CuInHfO4 (Imma)

This crystal was derived from CuInSnO4 (Imma; itself made from Zn2SnO4 by substitution) by replacing Sn by Hf.

We optimised the atoms and lattice with plane-wave r2SCAN in VASP, keeping the symmetry. For comparison we relaxed it with PBEsol (Quantum ESPRESSO) and the machine-learned potential MACE-MPA-0.

Computing times, on virtual CPUs of a shared Intel Xeon server
Method | k-points | One run
r2SCAN (VASP) | 7×7×7 | not given
PBEsol (Quantum ESPRESSO) | 7×7×7 | 4.1 min on 16 CPUs
rSCAN (VASP) | 7×7×7 | not given
MACE-MPA-0 | n/a | under 1 s on 1 CPU
One run is the wall time to compute the 14-atom cell from scratch, at fixed geometry with those k-points, plus any analysis of its bands, orbitals and charges, which differs between methods.

An atom moved by 0.9 Å as the cell relaxed, so its bonds may not be those that it was built with. The cell's proportions changed by 51% as it relaxed. A machine-learned potential finds that this structure, once disturbed, distorts and gains at least 33 meV per atom.

Band gap (eV): r2SCAN gives 0.82, PBEsol gives 0.59
Formation energy (eV/atom): r2SCAN gives −2.257, PBEsol gives −2.043, MACE-MPA-0 gives −2.101
Volume per atom (Å³): r2SCAN gives 12.07, PBEsol gives 12.00, MACE-MPA-0 gives 12.69
Bulk modulus (GPa): MACE-MPA-0 gives 127
Harmonic-mean electron mass (m_e): r2SCAN gives 0.528

In r2SCAN the gap is direct; the valence edge is mainly Cu d and O p; the conduction edge is mainly Cu d and In s.

At 0 K, MACE-MPA-0 finds it unstable, with imaginary vibration at the zone centre (down to 78i cm⁻¹).

data_CuInHfO4
_symmetry_space_group_name_H-M 'Imma'
_symmetry_Int_Tables_number 74
_cell_length_a 6.508
_cell_length_b 7.177
_cell_length_c 7.235
_cell_angle_alpha 90
_cell_angle_beta 90
_cell_angle_gamma 90
loop_
_atom_site_label
_atom_site_fract_x
_atom_site_fract_y
_atom_site_fract_z
O1 0 0.047 0.2611
O2 0.2425 0.75 0.0626
Cu1 0 0 0
In1 0.25 0.25 0.25
Hf1 0 0.25 0.715